Relaxed structures: Zr3N2

Films of Zr3N2 with (0001) faces were cut to different thicknesses. Each has the bulk's composition, and bare surfaces. The in-plane lattice was held at the bulk's, and all atoms relaxed.

Zr3N2 (R-3c), relaxed in PBE (VASP):
{"group": "R-3c", "cell": {"a": 5.655, "c": 15.742}, "sites": [["N", "12c", 0, 0, 0.1613], ["Zr", "18e", 0, 0.325, 0.75]]}

The (0001) surface of Zr3N2 (R-3c), 5.2 Å film, relaxed in PBE (VASP):
10
Lattice="5.6551 0 0 -2.8276 4.8975 0 0 0 18.0788" pbc="T T F"
N 0 3.265 6.882
Zr -0.931 1.652 7.782
Zr 1.862 3.265 7.782
Zr -0.931 4.878 7.782
N 0 0 9.039
N 2.828 1.632 9.039
Zr 0.931 1.652 10.297
Zr -1.862 3.265 10.297
Zr 0.931 4.878 10.297
N 0 3.265 11.197

The (0001) surface of Zr3N2 (R-3c), 7.9 Å film, relaxed in PBE (VASP):
15
Lattice="5.6551 0 0 -2.8276 4.8975 0 0 0 20.7026" pbc="T T F"
N 0 3.265 6.893
Zr -0.948 1.647 7.739
Zr 1.875 3.253 7.739
Zr -0.928 4.895 7.739
N 0 0 8.979
N 2.828 1.632 9.134
Zr 3.826 0 10.351
Zr 0.915 1.584 10.351
Zr -1.913 3.313 10.351
N 0 3.265 11.569
N 0 0 11.724
Zr 1.9 0.003 12.963
Zr 4.703 1.644 12.963
Zr 1.88 3.251 12.963
N 2.828 1.632 13.809

The (0001) surface of Zr3N2 (R-3c), 10.5 Å film, relaxed in PBE (VASP):
20
Lattice="5.6551 0 0 -2.8276 4.8975 0 0 0 23.3263" pbc="T T F"
N 0 3.265 6.882
Zr -0.945 1.653 7.744
Zr 1.869 3.253 7.744
Zr -0.924 4.889 7.744
N 0 0 8.995
N 2.828 1.632 9.113
Zr 3.819 0.007 10.34
Zr 0.924 1.587 10.34
Zr 3.74 3.304 10.34
N 0 3.265 11.557
N 0 0 11.769
Zr -0.924 1.678 12.986
Zr 1.836 3.258 12.986
Zr -0.912 4.858 12.986
N 2.828 1.632 14.213
N 0 3.265 14.331
Zr 3.787 0.012 15.582
Zr 0.945 1.612 15.582
Zr 3.751 3.273 15.582
N 0 0 16.444
